Relaxed structures: Be2CuGaS4

In Be2CuGaS4, a fraction x of the Be atoms was replaced by Zn. Every composition used one cell of 8 atoms with 2 of these sites, and the atoms and the lattice relaxed.

Be2CuGaS4 (I-42m), relaxed in r2SCAN (GPAW):
{"group": "I-42m", "cell": {"a": 5.09, "c": 10.235}, "sites": [["Be", "4d", 0, 0.5, 0.25], ["Cu", "2a", 0, 0, 0], ["Ga", "2b", 0, 0, 0.5], ["S", "8i", 0.2491, 0.2491, 0.8634]]}

Be2CuGaS4 (I-42m), relaxed in HSE06 (VASP):
{"group": "I-42m", "cell": {"a": 5.075, "c": 10.226}, "sites": [["Be", "4d", 0, 0.5, 0.25], ["Cu", "2a", 0, 0, 0], ["Ga", "2b", 0, 0, 0.5], ["S", "8i", 0.2489, 0.2489, 0.3626]]}

Be2CuGaS4 (I-42m), relaxed in HSE12s (VASP):
{"group": "I-42m", "cell": {"a": 5.071, "c": 10.22}, "sites": [["Be", "4d", 0, 0.5, 0.25], ["Cu", "2a", 0, 0, 0], ["Ga", "2b", 0, 0, 0.5], ["S", "8i", 0.2479, 0.2479, 0.3624]]}

BeZnCuGaS4 (I-4), relaxed in r2SCAN (GPAW):
{"group": "I-4", "cell": {"a": 5.242, "c": 10.345}, "sites": [["Be", "2c", 0, 0.5, 0.25], ["Cu", "2a", 0, 0, 0], ["Ga", "2b", 0, 0, 0.5], ["S", "8g", 0.2335, 0.2665, 0.3699], ["Zn", "2d", 0, 0.5, 0.75]]}

BeZnCuGaS4 (I-4), relaxed in HSE06 (VASP):
{"group": "I-4", "cell": {"a": 5.257, "c": 10.336}, "sites": [["Be", "2c", 0, 0.5, 0.25], ["Cu", "2a", 0, 0, 0], ["Ga", "2b", 0, 0, 0.5], ["S", "8g", 0.2288, 0.2661, 0.3699], ["Zn", "2d", 0, 0.5, 0.75]]}

BeZnCuGaS4 (I-4), relaxed in HSE12s (VASP):
{"group": "I-4", "cell": {"a": 5.261, "c": 10.325}, "sites": [["Be", "2c", 0, 0.5, 0.25], ["Cu", "2a", 0, 0, 0], ["Ga", "2b", 0, 0, 0.5], ["S", "8g", 0.2273, 0.2652, 0.3698], ["Zn", "2d", 0, 0.5, 0.75]]}
